Relaxed structures: IrInO4

In IrInO4, a fraction x of the In atoms was replaced by Al. Every composition used one cell of 12 atoms with 2 of these sites, and the atoms and the lattice relaxed.

IrInO4 (P21/c), relaxed in r2SCAN (VASP):
{"group": "P2_1/c", "cell": {"a": 5.724, "b": 4.712, "c": 5.557, "beta": 108.63}, "sites": [["In", "2a", 0, 0, 0], ["Ir", "2d", 0.5, 0, 0.5], ["O", "4e", 0.1665, 0.1588, 0.3716], ["O", "4e", 0.3727, 0.7055, 0.6686]]}

IrInO4 (P21/c), relaxed in PBEsol (VASP):
{"group": "P2_1/c", "cell": {"a": 5.719, "b": 4.702, "c": 5.529, "beta": 108.42}, "sites": [["In", "2a", 0, 0, 0], ["Ir", "2d", 0.5, 0, 0.5], ["O", "4e", 0.1673, 0.1564, 0.3734], ["O", "4e", 0.3736, 0.7048, 0.6701]]}

IrInO4 (P21/c), relaxed in mBEEF (VASP):
{"group": "P2_1/c", "cell": {"a": 5.739, "b": 4.699, "c": 5.533, "beta": 108.84}, "sites": [["In", "2a", 0, 0, 0], ["Ir", "2d", 0.5, 0, 0.5], ["O", "4e", 0.1693, 0.158, 0.3721], ["O", "4e", 0.3745, 0.708, 0.6699]]}

Ir2AlInO8 (P-1), relaxed in PBEsol (VASP):
{"group": "P-1", "cell": {"a": 4.584, "b": 5.465, "c": 5.528, "alpha": 69.33, "beta": 89.55, "gamma": 89.92}, "sites": [["Al", "1a", 0, 0, 0], ["In", "1e", 0.5, 0.5, 0], ["Ir", "1f", 0.5, 0, 0.5], ["Ir", "1g", 0, 0.5, 0.5], ["O", "2i", 0.1541, 0.3377, 0.8526], ["O", "2i", 0.2044, 0.8472, 0.3457], ["O", "2i", 0.2949, 0.8729, 0.8354], ["O", "2i", 0.3017, 0.3359, 0.3727]]}

Ir2AlInO8 (P-1), relaxed in mBEEF (VASP):
{"group": "P-1", "cell": {"a": 4.58, "b": 5.462, "c": 5.53, "alpha": 68.97, "beta": 89.42, "gamma": 89.84}, "sites": [["Al", "1a", 0, 0, 0], ["In", "1e", 0.5, 0.5, 0], ["Ir", "1f", 0.5, 0, 0.5], ["Ir", "1g", 0, 0.5, 0.5], ["O", "2i", 0.154, 0.3362, 0.8515], ["O", "2i", 0.207, 0.8473, 0.3474], ["O", "2i", 0.2945, 0.8726, 0.8349], ["O", "2i", 0.2994, 0.3359, 0.3732]]}

IrAlO4 (P21/c), relaxed in PBEsol (VASP):
{"group": "P2_1/c", "cell": {"a": 5.338, "b": 4.448, "c": 5.351, "beta": 112.18}, "sites": [["Al", "2a", 0, 0, 0], ["Ir", "2d", 0.5, 0, 0.5], ["O", "4e", 0.1434, 0.1972, 0.3387], ["O", "4e", 0.3423, 0.6918, 0.6441]]}

IrAlO4 (P21/c), relaxed in mBEEF (VASP):
{"group": "P2_1/c", "cell": {"a": 5.326, "b": 4.444, "c": 5.333, "beta": 112.4}, "sites": [["Al", "2a", 0, 0, 0], ["Ir", "2d", 0.5, 0, 0.5], ["O", "4e", 0.1441, 0.1964, 0.3382], ["O", "4e", 0.3429, 0.6932, 0.6436]]}
